Relaxed structures: Hf3Fe2Ni

The Fe and Ni atoms of Hf3Fe2Ni were arranged in different patterns on the sites that they share. All patterns used one cell of 12 atoms with 6 of these sites, and the atoms and the lattice relaxed.

Hf3Fe2Ni (P4/mmm), relaxed in PBEsol (our DFT code):
{"group": "P4/mmm", "cell": {"a": 3.082, "c": 9.523}, "sites": [["Fe", "2h", 0.5, 0.5, 0.1652], ["Hf", "1a", 0, 0, 0], ["Hf", "2g", 0, 0, 0.3292], ["Ni", "1d", 0.5, 0.5, 0.5]]}

Hf3Fe2Ni (P4/mmm), relaxed in vdW-DF3-opt1 (Quantum ESPRESSO):
{"group": "P4/mmm", "cell": {"a": 3.077, "c": 9.521}, "sites": [["Fe", "2h", 0.5, 0.5, 0.1651], ["Hf", "1a", 0, 0, 0], ["Hf", "2g", 0, 0, 0.3291], ["Ni", "1d", 0.5, 0.5, 0.5]]}

Hf3Fe2Ni (I4/mmm), I4/mmm order with 67% unlike pairs, relaxed in PBEsol (our DFT code):
{"group": "I4/mmm", "cell": {"a": 4.384, "c": 18.816}, "sites": [["Fe", "2a", 0, 0, 0], ["Fe", "2b", 0, 0, 0.5], ["Fe", "4e", 0, 0, 0.1665], ["Hf", "4d", 0, 0.5, 0.25], ["Hf", "8g", 0, 0.5, 0.0828], ["Ni", "4e", 0, 0, 0.334]]}

Hf3Fe2Ni (I4/mmm), I4/mmm order with 67% unlike pairs, relaxed in vdW-DF3-opt1 (Quantum ESPRESSO):
{"group": "I4/mmm", "cell": {"a": 4.379, "c": 18.8}, "sites": [["Fe", "2a", 0, 0, 0], ["Fe", "2b", 0, 0, 0.5], ["Fe", "4e", 0, 0, 0.1664], ["Hf", "4d", 0, 0.5, 0.25], ["Hf", "8g", 0, 0.5, 0.0827], ["Ni", "4e", 0, 0, 0.3341]]}

Hf3Fe2Ni (I4/mmm), I4/mmm order with 56% unlike pairs, relaxed in r2SCAN (our DFT code):
{"group": "I4/mmm", "cell": {"a": 4.417, "c": 18.962}, "sites": [["Fe", "4e", 0, 0, 0.251], ["Fe", "4e", 0, 0, 0.4171], ["Hf", "4c", 0, 0.5, 0], ["Hf", "8g", 0, 0.5, 0.1672], ["Ni", "4e", 0, 0, 0.0876]]}

Hf3Fe2Ni (I4/mmm), I4/mmm order with 56% unlike pairs, relaxed in PBEsol (our DFT code):
{"group": "I4/mmm", "cell": {"a": 4.384, "c": 18.818}, "sites": [["Fe", "4e", 0, 0, 0.2508], ["Fe", "4e", 0, 0, 0.4169], ["Hf", "4c", 0, 0.5, 0], ["Hf", "8g", 0, 0.5, 0.1673], ["Ni", "4e", 0, 0, 0.0862]]}

Hf3Fe2Ni (I4/mmm), I4/mmm order with 56% unlike pairs, relaxed in vdW-DF3-opt1 (Quantum ESPRESSO):
{"group": "I4/mmm", "cell": {"a": 4.379, "c": 18.801}, "sites": [["Fe", "4e", 0, 0, 0.2508], ["Fe", "4e", 0, 0, 0.4169], ["Hf", "4c", 0, 0.5, 0], ["Hf", "8g", 0, 0.5, 0.1672], ["Ni", "4e", 0, 0, 0.0862]]}
